Relaxed structures: RuPdNi2Ge4

Biaxial strain was applied to RuPdNi2Ge4 in the (100) plane. Positive strain is tensile. Indices refer to the conventional cell of the ordered crystal (Pm). The atoms and the rest of the lattice relaxed, so that the only stress is the imposed one.

RuPdNi2Ge4 (Pm), +0.75% biaxial strain in the (100) plane, relaxed in PBE (VASP):
{"group": "Pm", "cell": {"a": 5.683, "b": 3.306, "c": 6.354, "beta": 90.24}, "sites": [["Ge", "1a", 0.1742, 0, 0.4332], ["Ge", "1a", 0.7019, 0, 0.0684], ["Ge", "1b", 0.313, 0.5, 0.9229], ["Ge", "1b", 0.806, 0.5, 0.5735], ["Ni", "1a", 0.5014, 0, 0.6931], ["Ni", "1b", 0.0032, 0.5, 0.195], ["Pd", "1b", 0.4949, 0.5, 0.3052], ["Ru", "1a", 0.0053, 0, 0.8086]]}

RuPdNi2Ge4 (Pm), +1.5% biaxial strain in the (100) plane, relaxed in PBE (VASP):
{"group": "Pm", "cell": {"a": 5.638, "b": 3.33, "c": 6.401, "beta": 90.25}, "sites": [["Ge", "1a", 0.1742, 0, 0.4329], ["Ge", "1a", 0.703, 0, 0.069], ["Ge", "1b", 0.3127, 0.5, 0.9227], ["Ge", "1b", 0.8047, 0.5, 0.575], ["Ni", "1a", 0.5009, 0, 0.6944], ["Ni", "1b", 0.0037, 0.5, 0.1951], ["Pd", "1b", 0.4958, 0.5, 0.3039], ["Ru", "1a", 0.005, 0, 0.807]]}

RuPdNi2Ge4 (Pm), +2.25% biaxial strain in the (100) plane, relaxed in PBE (VASP):
{"group": "Pm", "cell": {"a": 5.595, "b": 3.355, "c": 6.448, "beta": 90.27}, "sites": [["Ge", "1a", 0.1744, 0, 0.4327], ["Ge", "1a", 0.7043, 0, 0.0696], ["Ge", "1b", 0.3121, 0.5, 0.9223], ["Ge", "1b", 0.8031, 0.5, 0.5765], ["Ni", "1a", 0.5004, 0, 0.696], ["Ni", "1b", 0.0043, 0.5, 0.1952], ["Pd", "1b", 0.4967, 0.5, 0.3024], ["Ru", "1a", 0.0047, 0, 0.8053]]}

RuPdNi2Ge4 (Pm), +2.25% biaxial strain in the (100) plane, other dimensions held, relaxed in PBE (VASP):
{"group": "Pm", "cell": {"a": 5.734, "b": 3.355, "c": 6.448, "beta": 90.24}, "sites": [["Ge", "1a", 0.1755, 0, 0.4329], ["Ge", "1a", 0.7053, 0, 0.0693], ["Ge", "1b", 0.3099, 0.5, 0.9219], ["Ge", "1b", 0.8031, 0.5, 0.5759], ["Ni", "1a", 0.4991, 0, 0.6948], ["Ni", "1b", 0.0057, 0.5, 0.1956], ["Pd", "1b", 0.4976, 0.5, 0.3028], ["Ru", "1a", 0.0037, 0, 0.8067]]}
